Relaxed structures: In5GaAs2Sb4

In In5GaAs2Sb4, one As atom in 6 was replaced by N, Ge or Se. All runs used one cell of 36 atoms, in which the atoms and the lattice relaxed.

In5GaAs2Sb4 (P1), relaxed in r2SCAN:
36
Lattice="4.2673 -3.1687 8.4901 -2.8259 6.3349 8.4797 -7.0946 -9.5047 -0.0083" pbc="T T T"
As -0.687 0.613 2.019
In 1.31 -0.982 2.741
Sb -3.53 -2.625 3.531
In -1.414 -4.339 4.241
In -1.413 1.997 4.24
Sb -6.391 -5.794 4.94
Sb 0.703 -2.626 4.949
In -4.136 -7.319 5.741
In -4.135 -0.983 5.74
As -2.14 -5.724 6.462
As -2.139 0.612 6.461
In -0.123 -7.326 7.076
In -7.216 -4.159 7.067
In -0.122 -0.99 7.076
Sb -4.861 -9.096 7.809
Sb -4.86 -2.759 7.808
Ga -2.827 -10.695 8.482
Ga -2.827 -4.358 8.481
Ga -2.826 1.978 8.481
Sb -0.794 -9.095 9.154
Sb -0.794 -2.759 9.153
Sb -0.793 3.577 9.152
In -5.531 -7.326 9.886
In 1.563 -4.158 9.895
In -5.53 -0.99 9.885
As -3.514 -5.725 10.501
As -3.513 0.611 10.5
In -1.517 -7.319 11.222
In -1.517 -0.983 11.222
Sb -6.356 -2.626 12.012
Sb 0.738 0.542 12.021
In -4.24 -4.34 12.721
Sb -2.123 -2.627 13.429
In 0.133 2.185 14.23
As -4.966 -5.725 14.942
Sb -0.592 0.408 16.297

In5GaAs2Sb4 (P1), relaxed in PBEsol:
36
Lattice="4.2456 -3.1543 8.4444 -2.8119 6.306 8.4341 -7.0601 -9.4621 -0.0077" pbc="T T T"
As -0.684 0.612 2.012
In 1.303 -0.978 2.726
Sb -3.515 -2.614 3.511
In -1.407 -4.318 4.218
In -1.406 1.99 4.217
Sb -6.358 -5.769 4.914
Sb 0.701 -2.615 4.923
In -4.116 -7.287 5.711
In -4.115 -0.979 5.71
As -2.13 -5.696 6.424
As -2.129 0.611 6.423
In -0.125 -7.293 7.039
In -7.183 -4.141 7.03
In -0.124 -0.986 7.038
Sb -4.84 -9.056 7.766
Sb -4.839 -2.749 7.765
Ga -2.814 -10.646 8.437
Ga -2.814 -4.339 8.436
Ga -2.813 1.969 8.435
Sb -0.789 -9.056 9.106
Sb -0.788 -2.748 9.105
Sb -0.787 3.559 9.104
In -5.502 -7.293 9.833
In 1.557 -4.139 9.841
In -5.501 -0.986 9.832
As -3.497 -5.697 10.447
As -3.496 0.61 10.447
In -1.511 -7.287 11.162
In -1.51 -0.979 11.161
Sb -6.328 -2.615 11.946
Sb 0.732 0.539 11.955
In -4.22 -4.319 12.653
Sb -2.112 -2.616 13.358
In 0.132 2.174 14.154
As -4.943 -5.698 14.859
Sb -0.593 0.404 16.208

In5GaAs2Sb4 (P1), relaxed in r2SCAN+rVV10:
36
Lattice="4.2473 -3.153 8.4473 -2.8115 6.3034 8.4363 -7.0602 -9.4575 -0.0087" pbc="T T T"
As -0.683 0.612 2.008
In 1.304 -0.976 2.726
Sb -3.512 -2.612 3.514
In -1.407 -4.321 4.219
In -1.406 1.984 4.218
Sb -6.36 -5.766 4.914
Sb 0.699 -2.613 4.923
In -4.116 -7.281 5.713
In -4.115 -0.977 5.712
As -2.13 -5.693 6.43
As -2.129 0.612 6.429
In -0.124 -7.289 7.041
In -7.183 -4.137 7.031
In -0.123 -0.984 7.04
Sb -4.836 -9.053 7.769
Sb -4.836 -2.748 7.768
Ga -2.813 -10.642 8.439
Ga -2.812 -4.337 8.438
Ga -2.812 1.967 8.437
Sb -0.79 -9.053 9.107
Sb -0.789 -2.748 9.106
Sb -0.789 3.557 9.106
In -5.501 -7.289 9.835
In 1.559 -4.136 9.844
In -5.501 -0.984 9.834
As -3.495 -5.694 10.446
As -3.495 0.611 10.445
In -1.508 -7.281 11.164
In -1.508 -0.977 11.163
Sb -6.324 -2.613 11.951
Sb 0.736 0.54 11.96
In -4.219 -4.322 12.656
Sb -2.113 -2.614 13.36
In 0.133 2.175 14.159
As -4.942 -5.694 14.867
Sb -0.588 0.403 16.214

In5GaAs2Sb4 (P1), relaxed in PBE0:
36
Lattice="4.2386 -3.1485 8.4858 -2.8231 6.2952 8.4838 -7.0606 -9.4428 -0.0009" pbc="T T T"
As -0.687 0.61 2.028
In 1.301 -0.989 2.742
Sb -3.522 -2.603 3.534
In -1.411 -4.301 4.242
In -1.412 1.995 4.242
Sb -6.362 -5.751 4.949
Sb 0.699 -2.604 4.95
In -4.123 -7.284 5.743
In -4.123 -0.988 5.743
As -2.136 -5.685 6.457
As -2.136 0.61 6.457
In -0.126 -7.287 7.073
In -7.187 -4.139 7.072
In -0.126 -0.991 7.073
Sb -4.848 -9.027 7.816
Sb -4.849 -2.731 7.816
Ga -2.822 -10.624 8.485
Ga -2.823 -4.328 8.485
Ga -2.823 1.967 8.484
Sb -0.796 -9.027 9.153
Sb -0.797 -2.731 9.153
Sb -0.797 3.564 9.152
In -5.518 -7.286 9.896
In 1.543 -4.139 9.897
In -5.519 -0.991 9.895
As -3.509 -5.686 10.512
As -3.509 0.61 10.512
In -1.521 -7.284 11.227
In -1.522 -0.989 11.226
Sb -6.345 -2.603 12.018
Sb 0.716 0.544 12.019
In -4.234 -4.301 12.727
Sb -2.124 -2.604 13.434
In 0.115 2.159 14.228
As -4.959 -5.686 14.941
Sb -0.611 0.416 16.301

In5GaAs2Sb4 (P1), relaxed in HSE06:
36
Lattice="4.2392 -3.1513 8.4976 -2.8274 6.3013 8.4978 -7.0669 -9.4528 0.0012" pbc="T T T"
As -0.688 0.612 2.031
In 1.3 -0.991 2.746
Sb -3.527 -2.605 3.54
In -1.414 -4.304 4.249
In -1.414 1.998 4.249
Sb -6.368 -5.757 4.959
Sb 0.699 -2.606 4.958
In -4.127 -7.293 5.754
In -4.127 -0.991 5.753
As -2.14 -5.69 6.467
As -2.14 0.612 6.467
In -0.129 -7.295 7.084
In -7.195 -4.144 7.085
In -0.129 -0.993 7.084
Sb -4.855 -9.036 7.83
Sb -4.855 -2.734 7.829
Ga -2.828 -10.635 8.499
Ga -2.828 -4.333 8.499
Ga -2.828 1.968 8.498
Sb -0.801 -9.036 9.167
Sb -0.801 -2.734 9.167
Sb -0.8 3.568 9.166
In -5.526 -7.295 9.913
In 1.541 -4.144 9.912
In -5.526 -0.993 9.912
As -3.516 -5.691 10.53
As -3.515 0.611 10.529
In -1.527 -7.293 11.244
In -1.527 -0.991 11.244
Sb -6.354 -2.606 12.038
Sb 0.712 0.545 12.037
In -4.242 -4.304 12.748
Sb -2.129 -2.607 13.456
In 0.112 2.16 14.25
As -4.967 -5.691 14.965
Sb -0.616 0.416 16.326

N substituting for As in In5GaAs2Sb4 (P1), 1 in 6, relaxed in r2SCAN:
36
Lattice="4.2238 -3.1295 8.4003 -2.7931 6.2441 8.3833 -7.0346 -9.3868 -0.0018" pbc="T T T"
As -0.626 0.614 1.836
In 1.282 -0.991 2.697
Sb -3.491 -2.646 3.478
In -1.373 1.988 4.068
In -1.356 -4.298 4.251
Sb -6.414 -5.634 4.926
Sb 0.789 -2.607 4.931
In -4.165 -7.174 5.716
In -4.093 -0.999 5.674
As -2.115 0.62 6.318
As -2.131 -5.655 6.46
In -7.439 -3.886 6.924
In -0.072 -7.213 7.024
In -0.131 -0.961 6.987
Sb -4.751 -9.074 7.691
Sb -4.916 -2.751 7.703
Ga -2.666 -10.778 8.006
Ga -2.775 1.953 8.362
Ga -2.876 -4.309 8.467
Sb -0.783 -9.085 8.997
Sb -0.756 3.559 8.966
Sb -0.814 -2.714 9.065
In -5.441 -7.274 9.745
In 1.548 -4.107 9.797
In -5.442 -1.031 9.828
As -3.467 0.607 10.391
As -3.537 -5.637 10.524
In -1.541 -7.285 11.047
In -1.519 -0.987 11.16
Sb 0.72 0.607 11.945
Sb -6.31 -2.648 11.964
In -4.349 -4.454 12.951
Sb -2.168 -2.683 13.323
In 0.408 2.375 14.178
N -4.936 -5.671 14.811
Sb -0.512 0.465 16.071

N substituting for As in In5GaAs2Sb4 (P1), 1 in 6, relaxed in PBEsol:
36
Lattice="4.2012 -3.1131 8.3536 -2.7801 6.2151 8.339 -6.9997 -9.3419 -0.0021" pbc="T T T"
Sb -4.979 -5.934 0.595
As -0.621 0.621 1.82
In 1.272 -0.989 2.676
Sb -3.476 -2.636 3.456
In -1.364 1.986 4.038
In -1.348 -4.275 4.232
Sb -6.381 -5.603 4.904
Sb 0.79 -2.593 4.905
In -4.073 -0.995 5.642
In -4.146 -7.138 5.689
As -2.106 0.625 6.273
As -2.12 -5.625 6.427
In -7.408 -3.866 6.886
In -0.136 -0.953 6.947
In -0.072 -7.178 6.987
Sb -4.729 -9.036 7.65
Sb -4.899 -2.742 7.657
Ga -2.651 -10.726 7.958
Ga -2.761 1.943 8.317
Ga -2.867 -4.286 8.426
Sb -0.745 3.539 8.914
Sb -0.81 -2.7 9.015
In -5.408 -7.239 9.692
In 1.541 -4.083 9.743
In -5.41 -1.03 9.78
As -3.451 0.609 10.339
As -3.523 -5.601 10.48
In -1.536 -7.251 10.982
In -1.514 -0.984 11.101
Sb -6.287 -2.636 11.902
Sb 0.709 0.608 11.882
In -4.335 -4.433 12.885
Sb -2.162 -2.673 13.251
In 0.407 2.366 14.102
N -4.913 -5.643 14.725
Sb -0.512 0.466 15.981

N substituting for As in In5GaAs2Sb4 (P1), 1 in 6, relaxed in PBE0:
36
Lattice="4.2095 -3.1185 8.3902 -2.7956 6.2247 8.3803 -7.0122 -9.3485 0.0009" pbc="T T T"
As -0.621 0.616 1.827
In 1.274 -0.988 2.7
Sb -3.486 -2.634 3.477
In -1.373 1.99 4.06
In -1.351 -4.275 4.241
Sb -6.394 -5.611 4.931
Sb 0.788 -2.591 4.927
In -4.155 -7.153 5.718
In -4.087 -0.997 5.674
As -2.107 0.617 6.299
As -2.121 -5.634 6.441
In -7.421 -3.871 6.924
In -0.067 -7.183 7.028
In -0.128 -0.957 6.986
Sb -4.738 -9.032 7.696
Sb -4.913 -2.729 7.701
Ga -2.653 -10.741 7.983
Ga -2.773 1.946 8.353
Ga -2.873 -4.29 8.453
Sb -0.786 -9.045 8.992
Sb -0.764 3.556 8.965
Sb -0.816 -2.697 9.058
In -5.439 -7.244 9.75
In 1.535 -4.087 9.798
In -5.445 -1.024 9.83
As -3.467 0.606 10.384
As -3.531 -5.614 10.516
In -1.543 -7.261 11.048
In -1.53 -0.992 11.155
Sb 0.701 0.602 11.937
Sb -6.304 -2.631 11.961
In -4.34 -4.422 12.936
Sb -2.166 -2.665 13.324
In 0.391 2.363 14.166
N -4.925 -5.651 14.776
Sb -0.521 0.478 16.071

N substituting for As in In5GaAs2Sb4 (P1), 1 in 6, relaxed in HSE06:
36
Lattice="4.2174 -3.1271 8.396 -2.7945 6.2366 8.3809 -7.0266 -9.3747 0.0013" pbc="T T T"
As -0.626 0.612 1.838
In 1.281 -0.99 2.699
Sb -3.489 -2.643 3.477
In -1.373 1.99 4.067
In -1.355 -4.289 4.249
Sb -6.408 -5.628 4.928
Sb 0.79 -2.602 4.929
In -4.163 -7.168 5.715
In -4.094 -1.001 5.672
As -2.114 0.615 6.31
As -2.128 -5.65 6.452
In -7.433 -3.882 6.923
In -0.069 -7.204 7.022
In -0.129 -0.962 6.985
Sb -4.749 -9.059 7.691
Sb -4.919 -2.742 7.701
Ga -2.662 -10.767 7.998
Ga -2.775 1.95 8.36
Ga -2.877 -4.303 8.465
Sb -0.783 -9.07 8.994
Sb -0.758 3.561 8.964
Sb -0.813 -2.706 9.064
In -5.444 -7.267 9.746
In 1.54 -4.103 9.796
In -5.446 -1.031 9.829
As -3.468 0.602 10.394
As -3.537 -5.637 10.527
In -1.54 -7.281 11.049
In -1.521 -0.991 11.16
Sb 0.714 0.604 11.942
Sb -6.308 -2.645 11.963
In -4.348 -4.447 12.946
Sb -2.169 -2.681 13.322
In 0.401 2.37 14.171
N -4.933 -5.669 14.797
Sb -0.518 0.471 16.067

Ge substituting for As in In5GaAs2Sb4 (P1), 1 in 6, relaxed in r2SCAN:
36
Lattice="4.2823 -3.1757 8.4819 -2.8156 6.3298 8.4541 -7.0894 -9.4992 -0.0134" pbc="T T T"
As -0.685 0.621 2.029
In 1.318 -0.971 2.744
Sb -3.533 -2.621 3.524
In -1.42 -4.337 4.225
In -1.41 2 4.243
Sb -6.368 -5.801 4.94
Sb 0.709 -2.644 4.933
In -4.121 -7.339 5.717
In -4.139 -0.968 5.731
As -2.125 -5.735 6.437
As -2.127 0.608 6.455
In -7.222 -4.121 7.041
In -0.111 -7.338 7.064
In -0.097 -0.984 7.053
Sb -4.835 -9.093 7.807
Sb -4.832 -2.777 7.787
Ga -2.809 -10.737 8.445
Ga -2.797 -4.367 8.456
Ga -2.815 1.987 8.463
Sb -0.801 -9.093 9.143
Sb -0.761 -2.77 9.124
Sb -0.768 3.574 9.128
In -5.533 -0.974 9.834
In -5.516 -7.319 9.878
In 1.591 -4.166 9.879
As -3.491 -5.715 10.473
As -3.499 0.604 10.469
In -1.508 -7.316 11.216
In -1.495 -0.985 11.184
Sb -6.309 -2.637 11.956
Sb 0.749 0.527 12.006
In -4.234 -4.395 12.736
Sb -2.109 -2.636 13.38
In 0.18 2.209 14.208
Ge -4.935 -5.736 14.915
Sb -0.572 0.392 16.247

Ge substituting for As in In5GaAs2Sb4 (P1), 1 in 6, relaxed in PBEsol:
36
Lattice="4.2659 -3.1647 8.4389 -2.8059 6.3016 8.4094 -7.0591 -9.4567 -0.0114" pbc="T T T"
As -0.683 0.619 2.024
In 1.313 -0.966 2.733
Sb -3.521 -2.611 3.506
In -1.417 -4.32 4.204
In -1.406 1.992 4.225
Sb -6.339 -5.777 4.92
Sb 0.706 -2.638 4.908
In -4.103 -7.311 5.688
In -4.124 -0.962 5.703
As -2.116 -5.712 6.401
As -2.118 0.606 6.421
In -0.111 -7.307 7.03
In -7.191 -4.099 7.008
In -0.096 -0.98 7.017
Sb -4.812 -2.768 7.746
Sb -4.814 -9.058 7.769
Ga -2.798 -10.693 8.41
Ga -2.782 -4.352 8.412
Ga -2.805 1.977 8.42
Sb -0.796 -9.058 9.098
Sb -0.753 -2.761 9.078
Sb -0.764 3.558 9.081
In -5.494 -7.285 9.829
In 1.587 -4.15 9.829
In -5.512 -0.967 9.78
As -3.476 -5.692 10.423
As -3.485 0.601 10.418
In -1.488 -0.98 11.125
In -1.501 -7.287 11.163
Sb -6.281 -2.63 11.89
Sb 0.746 0.521 11.945
In -4.214 -4.377 12.665
Sb -2.098 -2.628 13.311
In 0.175 2.2 14.133
Ge -4.912 -5.709 14.836
Sb -0.571 0.386 16.16

Ge substituting for As in In5GaAs2Sb4 (P1), 1 in 6, relaxed in HSE06:
36
Lattice="4.2848 -3.1621 8.4739 -2.7881 6.3429 8.4465 -7.0855 -9.5144 -0.0384" pbc="T T T"
As -0.682 0.619 2.032
In 1.326 -0.969 2.742
Sb -3.528 -2.615 3.514
In -1.413 -4.328 4.21
In -1.395 2.009 4.235
Sb -6.357 -5.807 4.91
Sb 0.711 -2.642 4.923
In -4.112 -7.341 5.69
In -4.122 -0.96 5.714
As -2.12 -5.737 6.412
As -2.112 0.613 6.441
In -0.101 -7.338 7.041
In -7.19 -4.131 7.009
In -0.076 -0.977 7.038
Sb -4.826 -9.091 7.777
Sb -4.821 -2.763 7.766
Ga -2.786 -10.733 8.414
Ga -2.78 -4.356 8.43
Ga -2.788 2.002 8.452
Sb -0.791 -9.08 9.125
Sb -0.747 -2.757 9.108
Sb -0.742 3.591 9.123
In -5.491 -7.322 9.846
In -5.505 -0.968 9.816
In 1.603 -4.152 9.863
As -3.478 -5.712 10.449
As -3.477 0.611 10.456
In -1.485 -7.304 11.188
In -1.47 -0.977 11.166
Sb -6.283 -2.63 11.931
Sb 0.761 0.539 11.991
In -4.206 -4.387 12.704
Sb -2.092 -2.626 13.354
In 0.207 2.217 14.187
Ge -4.915 -5.74 14.875
Sb -0.554 0.416 16.23

Se substituting for As in In5GaAs2Sb4 (P1), 1 in 6, relaxed in r2SCAN:
36
Lattice="4.216 -3.1352 8.572 -2.8486 6.3274 8.6119 -7.1083 -9.4953 0.0076" pbc="T T T"
As -0.729 0.61 2.104
In 1.297 -0.965 2.779
Sb -3.537 -2.607 3.594
In -1.424 -4.346 4.278
In -1.438 1.964 4.348
Sb -6.429 -5.779 4.991
Sb 0.657 -2.574 5.008
In -4.163 -7.297 5.819
In -4.154 -0.982 5.819
As -2.175 -5.686 6.511
As -2.183 0.625 6.58
In -0.174 -7.297 7.14
In -7.18 -4.21 7.191
In -0.16 -0.977 7.179
Sb -4.916 -9.051 7.908
Sb -4.891 -2.714 7.926
Ga -2.856 -4.353 8.551
Ga -2.865 1.959 8.616
Ga -2.915 -10.637 8.712
Sb -0.841 -9.04 9.253
Sb -0.86 -2.717 9.269
Sb -0.858 3.603 9.289
In -5.596 -7.301 10.007
In 1.482 -4.127 10.014
In -5.566 -0.996 10.055
As -3.557 -5.708 10.565
As -3.557 0.626 10.651
In -1.562 -7.282 11.345
In -1.563 -0.969 11.378
Sb -6.409 -2.608 12.205
Sb 0.7 0.583 12.161
In -4.25 -4.334 12.774
Sb -2.195 -2.591 13.606
In 0.006 2.153 14.388
Se -5.057 -5.681 15.166
Sb -0.671 0.452 16.528

Se substituting for As in In5GaAs2Sb4 (P1), 1 in 6, relaxed in PBEsol:
36
Lattice="4.2114 -3.145 8.5146 -2.822 6.2798 8.5181 -7.0955 -9.4713 0.0247" pbc="T T T"
As -0.716 0.599 2.067
In 1.293 -0.974 2.757
Sb -3.525 -2.619 3.557
In -1.421 -4.339 4.263
In -1.423 1.951 4.296
Sb -6.406 -5.785 4.953
Sb 0.66 -2.583 4.968
In -4.154 -7.285 5.794
In -4.129 -1.006 5.771
As -2.166 -5.687 6.478
As -2.161 0.598 6.504
In -0.172 -7.287 7.11
In -7.158 -4.218 7.138
In -0.155 -0.996 7.125
Sb -4.905 -9.052 7.851
Sb -4.868 -2.738 7.857
Ga -2.847 -4.358 8.506
Ga -2.843 1.923 8.532
Ga -2.904 -10.613 8.654
Sb -0.825 -9.045 9.196
Sb -0.844 -2.74 9.199
Sb -0.836 3.552 9.192
In -5.573 -7.31 9.941
In 1.489 -4.138 9.943
In -5.53 -1.028 9.973
As -3.541 -5.727 10.503
As -3.531 0.589 10.559
In -1.552 -7.294 11.273
In -1.547 -0.997 11.29
Sb -6.39 -2.638 12.098
Sb 0.713 0.539 12.052
In -4.229 -4.327 12.684
Sb -2.159 -2.625 13.502
In 0.027 2.108 14.266
Se -5.021 -5.71 15.031
Sb -0.645 0.395 16.382

Se substituting for As in In5GaAs2Sb4 (P1), 1 in 6, relaxed in r2SCAN+rVV10:
36
Lattice="4.1891 -3.1163 8.5338 -2.8386 6.2864 8.5765 -7.0696 -9.4341 0.0124" pbc="T T T"
As -0.727 0.611 2.096
In 1.29 -0.956 2.766
Sb -3.518 -2.59 3.583
In -1.415 -4.325 4.259
In -1.433 1.945 4.333
Sb -6.399 -5.74 4.972
Sb 0.649 -2.554 4.986
In -4.144 -7.249 5.797
In -4.136 -0.974 5.797
As -2.165 -5.646 6.484
As -2.176 0.626 6.557
In -0.179 -7.254 7.111
In -7.151 -4.182 7.165
In -0.166 -0.971 7.151
Sb -4.892 -8.996 7.876
Sb -4.87 -2.697 7.894
Ga -2.846 -4.326 8.512
Ga -2.856 1.945 8.581
Ga -2.905 -10.576 8.678
Sb -0.841 -8.99 9.215
Sb -0.862 -2.702 9.233
Sb -0.86 3.578 9.251
In -5.568 -7.255 9.965
In 1.471 -4.103 9.972
In -5.537 -0.993 10.018
As -3.54 -5.669 10.515
As -3.542 0.625 10.607
In -1.559 -7.237 11.295
In -1.559 -0.962 11.333
Sb 0.693 0.582 12.111
Sb -6.376 -2.594 12.16
In -4.233 -4.324 12.723
Sb -2.195 -2.577 13.548
In -0.002 2.142 14.329
Se -5.04 -5.637 15.11
Sb -0.677 0.446 16.458

Se substituting for As in In5GaAs2Sb4 (P1), 1 in 6, relaxed in HSE06:
36
Lattice="4.2346 -3.1495 8.5587 -2.8505 6.3292 8.5834 -7.1063 -9.4946 0.0074" pbc="T T T"
As -0.72 0.6 2.093
In 1.302 -0.977 2.775
Sb -3.534 -2.614 3.581
In -1.419 -4.344 4.272
In -1.437 1.973 4.324
Sb -6.423 -5.784 4.982
Sb 0.67 -2.587 4.999
In -4.158 -7.299 5.805
In -4.152 -0.989 5.799
As -2.162 -5.7 6.5
As -2.173 0.614 6.548
In -0.154 -7.303 7.132
In -7.176 -4.207 7.17
In -0.151 -0.985 7.16
Sb -4.911 -9.053 7.886
Sb -4.887 -2.716 7.905
Ga -2.85 -4.354 8.54
Ga -2.861 1.957 8.586
Ga -2.901 -10.631 8.69
Sb -0.814 -9.049 9.24
Sb -0.841 -2.724 9.251
Sb -0.847 3.599 9.261
In -5.59 -7.307 9.986
In 1.497 -4.138 9.995
In -5.565 -0.997 10.026
As -3.543 -5.728 10.561
As -3.551 0.615 10.629
In -1.543 -7.299 11.333
In -1.555 -0.98 11.354
Sb 0.711 0.564 12.129
Sb -6.411 -2.611 12.169
In -4.242 -4.31 12.739
Sb -2.17 -2.604 13.582
In 0.014 2.14 14.348
Se -5.033 -5.7 15.111
Sb -0.652 0.44 16.489
